Orthorhombic SrNiF4 from first principles

This crystal was derived from SrMgF4 (Cmcm) by replacing Mg by Hg, then replacing Hg by Ni.

Method
We optimised the atoms and lattice with plane-wave r2SCAN in VASP, keeping the symmetry. We then ran the hybrid HSE06 (VASP) on the result. For comparison we relaxed it with PBEsol (VASP) and the machine-learned potential MACE-MPA-0.

Computing times, on virtual CPUs of a shared Intel Xeon server
Method | k-points | One run
r2SCAN (VASP) | 6×6×4 | not given
r2SCAN (GPAW) | 6×6×4 | 64 min on 8 CPUs
PBEsol (VASP) | 6×6×4 | not given
HSE06 (VASP) | 4×4×3 | not given
MACE-MPA-0 | n/a | under 1 s on 1 CPU
PBEsol+DMFT (w2dynamics) | 10×6×10 | not given
One run is the wall time to compute the 12-atom cell from scratch, at fixed geometry with those k-points, plus any analysis of its bands, orbitals and charges, which differs between methods. DMFT's k-points and times are for primitive cells, which can have fewer atoms, and one run covers its bands and all the iterations of its loop.

A machine-learned potential finds that this structure, once disturbed, distorts and gains at least 47 meV per atom. The spins were started parallel, and another order may lie lower.

Structure
Orthorhombic, Cmcm (No. 63), with a = 4.076 Å, b = 14.500 Å, c = 5.504 Å
F 4a (0, 0, 0), 4c (0, 0.3989, 1/4), 8f (0, 0.1902, 0.004)
Ni 4c (0, 0.0946, 3/4)
Sr 4c (0, 0.6597, 1/4)

Sr has 8 F at 2.49 to 2.88 Å; Ni has 6 F at 1.94 to 2.04 Å.

Properties
Property | r2SCAN | HSE06 | PBEsol | MACE-MPA-0
Band gap (eV) | 2.59 | 5.43 | 0.62 | n/a
Formation energy (eV/atom) | −3.202 | n/a | −2.737 | n/a
Spin moment per atom (μB) | 0.33 | 0.33 | 0.33 | n/a
Volume per atom (Å³) | 13.56 | n/a | 13.51 | 14.48
Bulk modulus (GPa) | n/a | n/a | n/a | 63

In r2SCAN the valence edge is mainly Ni d and F p; the conduction edge is mainly Ni d. Dynamical mean-field theory (PBEsol+DMFT in w2dynamics; U = 8.9 eV and J = 0.93 eV on Ni d; a static U of 12 eV on F p) describes the paramagnet at 600 K. Such results depend on U and J, and a gap is typically 0.6 eV off. The paramagnet is an insulator, whose states are 88% Ni d just below the gap and 93% just above. It has a gap of about 7.0 eV and unscreened d moments of up to 1.9 μB.

Experiment
A sample of this composition has been made, with a cell that fits Cmc21 (quoted by Ibarra-Hernández et al., 2024).

Stability
At 0 K, MACE-MPA-0 finds it unstable, with imaginary vibration at the zone centre (down to 114i cm⁻¹).